Computed properties of Ag5Ge (Amm2)

Ag5Ge was derived from Cu5Si (Amm2) by replacing Cu by Ag, then replacing Si by Ge.

The geometry is from r2SCAN (VASP, 500 eV cutoff) under symmetry constraints. Values from PBEsol (GPAW) and the machine-learned potential PET-MAD-S 1.6 follow a separate relaxation.

Computing times, on virtual CPUs of a shared AMD EPYC server
Method | k-points | One run
r2SCAN (VASP) | 14×9×14 | not given
r2SCAN (GPAW) | 14×9×14 | 37 min on 8 CPUs
PBEsol (GPAW) | 14×9×14 | 8.5 min on 8 CPUs
rMS-RPBEl (VASP) | 14×9×14 | not given
PET-MAD-S 1.6 | n/a | under 1 s on 1 CPU
One run is the wall time to compute the 6-atom cell from scratch, at fixed geometry with those k-points, plus any analysis of its bands, orbitals and charges, which differs between methods.

The density of states is a broadened average over interpolated bands, and can be 20% or more from the value at the Fermi level itself.

The crystal is orthorhombic (Amm2). Its primitive cell in extended XYZ format, in Å:
6
Lattice="0 -2.8744 0 4.743 0 0 0 1.4372 7.6561" pbc="T T T"
Ge 2.372 0 3.319
Ag 0 -1.437 7.499
Ag 0 -1.437 2.404
Ag 0 0 4.956
Ag 2.372 -1.437 5.871
Ag 2.372 -1.437 0.756

Property | Method and value
Formation energy (eV/atom) | r2SCAN gives 0.097, PBEsol gives 0.045, PET-MAD-S 1.6 gives 0.104
Volume per atom (Å³) | r2SCAN gives 17.40, PBEsol gives 16.79, PET-MAD-S 1.6 gives 17.42
Bulk modulus (GPa) | PET-MAD-S 1.6 gives 87
Density of states at E_F (states/eV per atom) | r2SCAN gives 0.29, PBEsol gives 0.32

It has no band gap in r2SCAN.

At 0 K, PET-MAD-S 1.6 finds it unstable, with imaginary vibration in a supercell of 48 atoms (down to 27i cm⁻¹). In r2SCAN it is unstable against its elements.